Crystal record: In3GaSb4 (P3m1)

This crystal was modelled from In3GaP4 (P3m1; itself made from InP by substitution) by replacing P by Sb.

We optimised the atoms and lattice with plane-wave PBEsol in VASP, keeping the symmetry. For comparison we relaxed it with the machine-learned potential PET-OMAD-S.

Computing times, on virtual CPUs of a shared server
Method | k-points | One run
PBEsol (VASP) | 9×9×3 | 3.2 min on 2 CPUs
SCAN (VASP) | 9×9×3 | 31 min on 2 CPUs
PET-OMAD-S | n/a | under 1 s on 1 CPU
One run is the wall time to compute the 8-atom cell from scratch, at fixed geometry with those k-points, plus any analysis of its bands, orbitals and charges, which differs between methods.

The density of states is a broadened average over interpolated bands, and can be 20% or more from the value at the Fermi level itself. The orbitals' densities at the program's own Fermi level add up to more than the PBEsol density of states. Two such values in three are over 10% too low, and some by half.

The crystal is trigonal, P3m1 (No. 156), with a = 4.527 Å, c = 14.930 Å. Its sites are Sb 1c (2/3, 1/3, 0.4340), 1b (1/3, 2/3, 0.1783), 1c (2/3, 1/3, 0.9463), 1b (1/3, 2/3, 0.6896); Ga 1b (1/3, 2/3, 0.9995); In 1c (2/3, 1/3, 0.2450), 1c (2/3, 1/3, 0.7566), 1b (1/3, 2/3, 0.5007).

At 0 K, PET-OMAD-S finds no imaginary vibration in a supercell of 32 atoms.

Formation energy (eV/atom): PBEsol gives −0.062, PET-OMAD-S gives −0.069
Volume per atom (Å³): PBEsol gives 33.12, PET-OMAD-S gives 33.07
Bulk modulus (GPa): PET-OMAD-S gives 42
Density of states at E_F (states/eV per atom): PBEsol gives 0.03

It has no band gap in PBEsol, and the states at the Fermi level are mainly Sb p.